Crystal record: BaInSi2Ge (Imm2)

BaInSi2Ge was built from BaInGa2Ge (Imm2) by replacing Ga by Si.

Method
The geometry is from r2SCAN (our DFT code, 500 eV cutoff) under symmetry constraints. Values from the hybrid HSE06 (our DFT code) follow a separate relaxation.

Computing times, on virtual CPUs of a shared Intel Xeon server
Method | k-points | One run
r2SCAN (our DFT code) | 8×8×8 | 1.8 min on 1 CPU
r2SCAN+D3(BJ) (VASP) | 8×8×8 | not given
HSEsol (our DFT code) | 7×7×7 | 1.9 min on 4 CPUs
HSE06 (our DFT code) | 7×7×7 | 1.9 min on 4 CPUs
One run is the wall time to compute the 5-atom cell from scratch, at fixed geometry with those k-points, plus any analysis of its bands, orbitals and charges, which differs between methods.

A machine-learned potential finds that this structure, once disturbed, distorts and gains at least 17 meV per atom. The plasma energy is the unscreened one, from the bands' slopes on the Fermi surface, which was sampled on a fine grid of its own, and not on the k-mesh. It is not the plasmon's energy, which is shifted by transitions between bands. Among metals that have been measured, Drude fits to optical data mostly come within 10% of such values for simple and noble metals. They are up to about 40% lower for transition metals and their compounds, and lower still for strongly correlated ones. The mean over directions is a root mean square. The product ρλ of resistivity and mean free path follows from the Fermi surface alone, which was sampled on a fine grid of its own, and not on the k-mesh. It assumes one mean free path λ for all electrons, and gives neither ρ nor λ by itself. The smaller it is, the less resistivity a thin film's or wire's surfaces add. As a guide to real films it is rough: among metals that have been measured, fits to resistivity against thickness match it for some, and are larger for most, at times tenfold. The mean over directions is a harmonic one. HSE06 tends to make a metal's bands too wide and its moments too large, so a GGA is often nearer to measurement.

Properties
Property | r2SCAN | HSE06
Formation energy (eV/atom) | −0.129 | −0.083
Volume per atom (Å³) | 24.69 | 24.45
Drude plasma energy (mean over directions), in eV | 4.63 | n/a
Resistivity times mean free path, ρλ (mean over directions), in 10⁻¹⁶ Ω m² | 18.4 | n/a

It has no band gap in r2SCAN. It has none in HSEsol or HSE06 either. The machine-learned potential SevenNet-l3i5 has no result, as it relaxes the crystal to another structure.

Stability
At 0 K, PBEsol in our DFT code finds almost no stiffness against one strain.

Structure
The crystal is orthorhombic, Imm2 (No. 44), with a = 4.514 Å, b = 4.738 Å, c = 11.543 Å. Its sites are Si 2a (0, 0, 0.6484), 2b (0, 1/2, 0.2559); Ge 2a (0, 0, 0.3816); In 2b (1/2, 0, 0.2518); Ba 2a (0, 0, 0.0046).